Relaxed structures: RuNiAl3

Hydrostatic pressure was applied to RuNiAl3. The atoms and the lattice relaxed at each pressure.

RuNiAl3 (I4mm), at 2.5 GPa, relaxed in PBE (Quantum ESPRESSO):
{"group": "I4mm", "cell": {"a": 3.073, "c": 13.967}, "sites": [["Al", "2a", 0, 0, 0.0004], ["Al", "2a", 0, 0, 0.1916], ["Al", "2a", 0, 0, 0.8055], ["Ni", "2a", 0, 0, 0.6055], ["Ru", "2a", 0, 0, 0.3969]]}

RuNiAl3 (I4mm), at 5 GPa, relaxed in PBE (Quantum ESPRESSO):
{"group": "I4mm", "cell": {"a": 3.058, "c": 13.891}, "sites": [["Al", "2a", 0, 0, 0.0006], ["Al", "2a", 0, 0, 0.1917], ["Al", "2a", 0, 0, 0.8052], ["Ni", "2a", 0, 0, 0.6055], ["Ru", "2a", 0, 0, 0.397]]}

RuNiAl3 (I4mm), at 7.5 GPa, relaxed in PBE (Quantum ESPRESSO):
{"group": "I4mm", "cell": {"a": 3.046, "c": 13.833}, "sites": [["Al", "2a", 0, 0, 0.0007], ["Al", "2a", 0, 0, 0.1918], ["Al", "2a", 0, 0, 0.805], ["Ni", "2a", 0, 0, 0.6055], ["Ru", "2a", 0, 0, 0.397]]}
